Relaxed structures: InGaSn2

In InGaSn2, every In atom was replaced by Ag or Cd. Each began in the structure of InGaSn2, and the atoms and the lattice relaxed within its symmetry.

InGaSn2 (P4/mmm), relaxed in PBEsol (our DFT code):
{"group": "P4/mmm", "cell": {"a": 3.337, "c": 8.697}, "sites": [["Ga", "1b", 0, 0, 0.5], ["In", "1a", 0, 0, 0], ["Sn", "2h", 0.5, 0.5, 0.2731]]}

InGaSn2 (P4/mmm), relaxed in LDA (GPAW) (doubtful: it relaxed to a cell whose proportions differ from the given one's by over 8%):
{"group": "P4/mmm", "cell": {"a": 3.419, "c": 7.981}, "sites": [["Ga", "1b", 0, 0, 0.5], ["In", "1a", 0, 0, 0], ["Sn", "2h", 0.5, 0.5, 0.2743]]}

InGaSn2 (P4/mmm), relaxed in optPBE-vdW (VASP):
{"group": "P4/mmm", "cell": {"a": 3.391, "c": 9.233}, "sites": [["Ga", "1b", 0, 0, 0.5], ["In", "1a", 0, 0, 0], ["Sn", "2h", 0.5, 0.5, 0.2702]]}

InGaSn2 (P4/mmm), relaxed in r2SCAN+D3(BJ) (VASP) (doubtful: it relaxed to a cell whose proportions differ from the given one's by over 8%):
{"group": "P4/mmm", "cell": {"a": 3.459, "c": 8.096}, "sites": [["Ga", "1b", 0, 0, 0.5], ["In", "1a", 0, 0, 0], ["Sn", "2h", 0.5, 0.5, 0.2772]]}

AgGaSn2 (P4/mmm), relaxed in PBEsol (our DFT code):
{"group": "P4/mmm", "cell": {"a": 3.306, "c": 7.933}, "sites": [["Ag", "1a", 0, 0, 0], ["Ga", "1b", 0, 0, 0.5], ["Sn", "2h", 0.5, 0.5, 0.2396]]}

AgGaSn2 (P4/mmm), relaxed in LDA (GPAW):
{"group": "P4/mmm", "cell": {"a": 3.257, "c": 7.903}, "sites": [["Ag", "1a", 0, 0, 0], ["Ga", "1b", 0, 0, 0.5], ["Sn", "2h", 0.5, 0.5, 0.2386]]}

AgGaSn2 (P4/mmm), relaxed in optPBE-vdW (VASP):
{"group": "P4/mmm", "cell": {"a": 3.355, "c": 8.434}, "sites": [["Ag", "1a", 0, 0, 0], ["Ga", "1b", 0, 0, 0.5], ["Sn", "2h", 0.5, 0.5, 0.2354]]}

AgGaSn2 (P4/mmm), relaxed in r2SCAN+D3(BJ) (VASP):
{"group": "P4/mmm", "cell": {"a": 3.29, "c": 8.013}, "sites": [["Ag", "1a", 0, 0, 0], ["Ga", "1b", 0, 0, 0.5], ["Sn", "2h", 0.5, 0.5, 0.2432]]}

CdGaSn2 (P4/mmm), relaxed in PBEsol (our DFT code):
{"group": "P4/mmm", "cell": {"a": 3.345, "c": 8.279}, "sites": [["Cd", "1a", 0, 0, 0], ["Ga", "1b", 0, 0, 0.5], ["Sn", "2h", 0.5, 0.5, 0.2615]]}

CdGaSn2 (P4/mmm), relaxed in LDA (GPAW):
{"group": "P4/mmm", "cell": {"a": 3.309, "c": 8.166}, "sites": [["Cd", "1a", 0, 0, 0], ["Ga", "1b", 0, 0, 0.5], ["Sn", "2h", 0.5, 0.5, 0.2605]]}

CdGaSn2 (P4/mmm), relaxed in optPBE-vdW (VASP):
{"group": "P4/mmm", "cell": {"a": 3.434, "c": 8.595}, "sites": [["Cd", "1a", 0, 0, 0], ["Ga", "1b", 0, 0, 0.5], ["Sn", "2h", 0.5, 0.5, 0.2607]]}

CdGaSn2 (P4/mmm), relaxed in r2SCAN+D3(BJ) (VASP):
{"group": "P4/mmm", "cell": {"a": 3.339, "c": 8.32}, "sites": [["Cd", "1a", 0, 0, 0], ["Ga", "1b", 0, 0, 0.5], ["Sn", "2h", 0.5, 0.5, 0.2644]]}

CdGaSn2 (P4/mmm), held on the lattice of InGaSn2, relaxed in r2SCAN (our DFT code):
{"group": "P4/mmm", "cell": {"a": 3.374, "c": 8.754}, "sites": [["Cd", "1a", 0, 0, 0], ["Ga", "1b", 0, 0, 0.5], ["Sn", "2h", 0.5, 0.5, 0.2628]]}

CdGaSn2 (P4/mmm), held on the lattice of InGaSn2, relaxed in PBEsol (our DFT code):
{"group": "P4/mmm", "cell": {"a": 3.337, "c": 8.697}, "sites": [["Cd", "1a", 0, 0, 0], ["Ga", "1b", 0, 0, 0.5], ["Sn", "2h", 0.5, 0.5, 0.2609]]}

CdGaSn2 (P4/mmm), held on the lattice of InGaSn2, relaxed in LDA (GPAW) (doubtful: it relaxed to a cell whose proportions differ from the given one's by over 8%):
{"group": "P4/mmm", "cell": {"a": 3.418, "c": 7.981}, "sites": [["Cd", "1a", 0, 0, 0], ["Ga", "1b", 0, 0, 0.5], ["Sn", "2h", 0.5, 0.5, 0.2609]]}

CdGaSn2 (P4/mmm), held on the lattice of InGaSn2, relaxed in optPBE-vdW (VASP):
{"group": "P4/mmm", "cell": {"a": 3.391, "c": 9.234}, "sites": [["Cd", "1a", 0, 0, 0], ["Ga", "1b", 0, 0, 0.5], ["Sn", "2h", 0.5, 0.5, 0.2617]]}

CdGaSn2 (P4/mmm), held on the lattice of InGaSn2, relaxed in r2SCAN+D3(BJ) (VASP) (doubtful: it relaxed to a cell whose proportions differ from the given one's by over 8%):
{"group": "P4/mmm", "cell": {"a": 3.459, "c": 8.099}, "sites": [["Cd", "1a", 0, 0, 0], ["Ga", "1b", 0, 0, 0.5], ["Sn", "2h", 0.5, 0.5, 0.2684]]}
